Monoclinic ZrNbSe2Te2 from first principles

The starting structure is that of ZrTe2 (P-3m1), with 1/2 of the Te replaced by Se and 1/2 of the Zr replaced by Nb in one ordered arrangement.

Structure relaxed by PBEsol in a DFT program. Relaxed separately: the machine-learned potential SevenNet-l3i5.

Computing times, on virtual CPUs of a shared Intel Xeon (Granite Rapids) server
Method | k-points | One run
PBEsol | 6×11×6 | 3.2 min on 1 CPU
r2SCAN+SOC | 6×11×6 | 15 min on 2 CPUs
SevenNet-l3i5 | n/a | under 1 s on 1 CPU
One run is the wall time to compute the 6-atom cell from scratch, at fixed geometry with those k-points, plus any analysis of its bands, orbitals and charges, which differs between methods.

The density of states is a broadened average over interpolated bands, and can be 20% or more from the value at the Fermi level itself.

Property | PBEsol | SevenNet-l3i5
Formation energy (eV/atom) | −0.843 | −0.821
Volume per atom (Å³) | 24.75 | 28.35
Bulk modulus (GPa) | 32 | 12
Density of states at E_F (states/eV per atom) | 0.57 | n/a
Shear modulus (GPa) | 24 | 9
Highest phonon at Γ (cm⁻¹) | 256 | 227

It has no band gap in PBEsol, and the states at the Fermi level are mainly Nb d and Zr d.

At 0 K, PBEsol finds no imaginary vibration at the zone centre, though SevenNet-l3i5 finds it unstable, with imaginary vibration in a supercell of 24 atoms (down to 34i cm⁻¹).

The crystal is monoclinic (P2/m). Its primitive cell in extended XYZ format, in Å:
6
Lattice="6.3151 0 0.0976 0 3.607 0 0.0965 0 6.5211" pbc="T T T"
Se 2.118 0 1.619
Se 4.294 0 5
Zr 0 0 0
Nb 3.158 1.803 0.049
Te 1.238 1.803 4.621
Te 5.174 1.803 1.997